Relaxed structures: Ti5Co6Ni

Hydrostatic pressure was applied to Ti5Co6Ni. The atoms and the lattice relaxed at each pressure.

Ti5Co6Ni (Immm), at 1.5 GPa, relaxed in r2SCAN (VASP):
{"group": "Immm", "cell": {"a": 3.982, "b": 6.201, "c": 11.871}, "sites": [["Co", "4h", 0, 0.2813, 0.5], ["Co", "8l", 0, 0.2344, 0.1687], ["Ni", "2d", 0, 0.5, 0], ["Ti", "2a", 0, 0, 0], ["Ti", "4i", 0, 0, 0.3588], ["Ti", "4j", 0, 0.5, 0.3215]]}

Ti5Co6Ni (Immm), at 1.5 GPa, relaxed in PBEsol (VASP):
{"group": "Immm", "cell": {"a": 3.962, "b": 6.143, "c": 11.801}, "sites": [["Co", "4h", 0, 0.2807, 0.5], ["Co", "8l", 0, 0.2348, 0.1686], ["Ni", "2d", 0, 0.5, 0], ["Ti", "2a", 0, 0, 0], ["Ti", "4i", 0, 0, 0.3583], ["Ti", "4j", 0, 0.5, 0.3217]]}

Ti5Co6Ni (Immm), at 3 GPa, relaxed in r2SCAN (VASP):
{"group": "Immm", "cell": {"a": 3.973, "b": 6.185, "c": 11.844}, "sites": [["Co", "4h", 0, 0.2813, 0.5], ["Co", "8l", 0, 0.2344, 0.1687], ["Ni", "2d", 0, 0.5, 0], ["Ti", "2a", 0, 0, 0], ["Ti", "4i", 0, 0, 0.3588], ["Ti", "4j", 0, 0.5, 0.3214]]}

Ti5Co6Ni (Immm), at 3 GPa, relaxed in PBEsol (VASP):
{"group": "Immm", "cell": {"a": 3.953, "b": 6.129, "c": 11.773}, "sites": [["Co", "4h", 0, 0.2806, 0.5], ["Co", "8l", 0, 0.2349, 0.1686], ["Ni", "2d", 0, 0.5, 0], ["Ti", "2a", 0, 0, 0], ["Ti", "4i", 0, 0, 0.3582], ["Ti", "4j", 0, 0.5, 0.3217]]}

Ti5Co6Ni (Immm), at 4.5 GPa, relaxed in r2SCAN (VASP):
{"group": "Immm", "cell": {"a": 3.964, "b": 6.171, "c": 11.816}, "sites": [["Co", "4h", 0, 0.2811, 0.5], ["Co", "8l", 0, 0.2345, 0.1686], ["Ni", "2d", 0, 0.5, 0], ["Ti", "2a", 0, 0, 0], ["Ti", "4i", 0, 0, 0.3587], ["Ti", "4j", 0, 0.5, 0.3214]]}

Ti5Co6Ni (Immm), at 4.5 GPa, relaxed in PBEsol (VASP):
{"group": "Immm", "cell": {"a": 3.944, "b": 6.115, "c": 11.747}, "sites": [["Co", "4h", 0, 0.2805, 0.5], ["Co", "8l", 0, 0.2349, 0.1686], ["Ni", "2d", 0, 0.5, 0], ["Ti", "2a", 0, 0, 0], ["Ti", "4i", 0, 0, 0.3581], ["Ti", "4j", 0, 0.5, 0.3217]]}
